Crystal record: MoTiSiC3 (P3m1)

MoTiSiC3 was derived from WTiSiC3 (P3m1; itself made from SiC by substitution) by replacing W by Mo.

How was it computed?
We optimised the atoms and lattice with plane-wave r2SCAN in our DFT code, keeping the symmetry. For comparison we relaxed it with the hybrid HSE06 (our DFT code), PBEsol (our DFT code) and the machine-learned potential PET-OMat-S.

Computing times, on virtual CPUs of a shared AMD EPYC server
Method | k-points | One run
r2SCAN (our DFT code) | 14×14×5 | 76 s on 1 CPU
r2SCAN (VASP) | 14×14×5 | not given
PBEsol (our DFT code) | 14×14×5 | 44 s on 1 CPU
MS-PBEl (VASP) | 14×14×5 | not given
LAK (VASP) | 14×14×5 | not given
HSE06 (our DFT code) | 11×11×4 | 1.9 min on 2 CPUs
RPA@PBEsol (VASP) | n/a | not given
PET-OMat-S | n/a | under 1 s on 1 CPU
PBEsol+DMFT (w2dynamics) | 18×18×6 | not given
One run is the wall time to compute the 6-atom cell from scratch, at fixed geometry with those k-points, plus any analysis of its bands, orbitals and charges, which differs between methods. The RPA's time for a cell covers about twenty starts of its program, on the primitive cell and several k-meshes, which count as one run. DMFT's k-points and times are for primitive cells, which can have fewer atoms, and one run covers its bands and all the iterations of its loop.

The formation energy's elemental references include diamond-cubic C. HSE06 tends to make a metal's bands too wide and its moments too large, so a GGA is often nearer to measurement. The density of states is a broadened average over interpolated bands, and can be 20% or more from the value at the Fermi level itself.

Where are the atoms?
Trigonal, P3m1 (No. 156), with a = 3.178 Å, c = 8.289 Å
C 1a (0, 0, 0.980), 1c (2/3, 1/3, 0.681), 1b (1/3, 2/3, 0.330)
Si 1a (0, 0, 0.753)
Ti 1b (1/3, 2/3, 0.077)
Mo 1c (2/3, 1/3, 0.428)

What does the calculation predict?
Property | Method and value
Formation energy (eV/atom) | r2SCAN gives 0.024, HSE06 gives 0.122, PBEsol gives 0.142, PET-OMat-S gives 0.105
Volume per atom (Å³) | r2SCAN gives 12.08, HSE06 gives 11.92, PBEsol gives 11.91, PET-OMat-S gives 12.24
Density of states at E_F (states/eV per atom) | r2SCAN gives 0.40, HSE06 gives 0.29, PBEsol gives 0.43
Highest phonon at Γ (cm⁻¹) | PBEsol gives 768, PET-OMat-S gives 750

It has no band gap in r2SCAN, and the states at the Fermi level are mainly Mo d and Ti d. It has none in HSE06 either. Dynamical mean-field theory (PBEsol+DMFT in w2dynamics; U = 3.2 eV and J = 0.53 eV on Mo d; U = 3.7 eV and J = 0.57 eV on Ti d) describes the paramagnet at 600 K. Such results depend on U and J. The paramagnet is a Fermi liquid. It has a mass enhancement of 1.1 and no large unscreened d moment.

What is known of its stability?
At 0 K, PBEsol finds it unstable against strain. In r2SCAN it is unstable against its elements. The RPA's numerical error is about 5 meV per atom in a crystal with a clear gap and 15 in one without (40 in a magnetic metal), or at times three times that, so it doesn't resolve smaller differences. In RPA@PBEsol (VASP), at the r2SCAN geometry and so with some strain energy, this crystal's formation energy from the elements is 0.161 eV/atom.